Relaxed structures: In2AlP3

In In2AlP3, every P atom was replaced by As or Sb. Each began in the structure of In2AlP3, and the atoms and the lattice relaxed within its symmetry.

In2AlP3 (Imm2), relaxed in PBEsol (VASP):
{"group": "Imm2", "cell": {"a": 4.056, "b": 12.162, "c": 5.736}, "sites": [["Al", "2b", 0, 0.5, 0.0001], ["In", "4d", 0, 0.1641, 0.0003], ["P", "2a", 0, 0, 0.2764], ["P", "4d", 0, 0.3411, 0.2365]]}

In2AlP3 (Imm2), relaxed in LDA (Quantum ESPRESSO):
{"group": "Imm2", "cell": {"a": 4.021, "b": 12.056, "c": 5.686}, "sites": [["Al", "2b", 0, 0.5, 0.0001], ["In", "4d", 0, 0.1642, 0.9997], ["P", "2a", 0, 0, 0.724], ["P", "4d", 0, 0.3409, 0.7632]]}

In2AlAs3 (Imm2), relaxed in PBEsol (VASP):
{"group": "Imm2", "cell": {"a": 4.206, "b": 12.609, "c": 5.947}, "sites": [["Al", "2b", 0, 0.5, 0], ["As", "2a", 0, 0, 0.2753], ["As", "4d", 0, 0.3406, 0.2371], ["In", "4d", 0, 0.1642, 0.0002]]}

In2AlAs3 (Imm2), relaxed in LDA (Quantum ESPRESSO):
{"group": "Imm2", "cell": {"a": 4.167, "b": 12.489, "c": 5.889}, "sites": [["Al", "2b", 0, 0.5, 0.9997], ["As", "2a", 0, 0, 0.2749], ["As", "4d", 0, 0.3406, 0.2374], ["In", "4d", 0, 0.1642, 0.0003]]}

In2AlSb3 (Imm2), relaxed in PBEsol (VASP):
{"group": "Imm2", "cell": {"a": 4.529, "b": 13.563, "c": 6.391}, "sites": [["Al", "2b", 0, 0.5, 0.9994], ["In", "4d", 0, 0.1648, 0.0002], ["Sb", "2a", 0, 0, 0.27], ["Sb", "4d", 0, 0.3393, 0.2401]]}

In2AlAs3 (Imm2), held on the lattice of In2AlP3, relaxed in PBEsol (VASP):
{"group": "Imm2", "cell": {"a": 4.056, "b": 12.162, "c": 5.736}, "sites": [["Al", "2b", 0, 0.5, 0.0019], ["As", "2a", 0, 0, 0.7233], ["As", "4d", 0, 0.3411, 0.7635], ["In", "4d", 0, 0.1641, 0.9988]]}
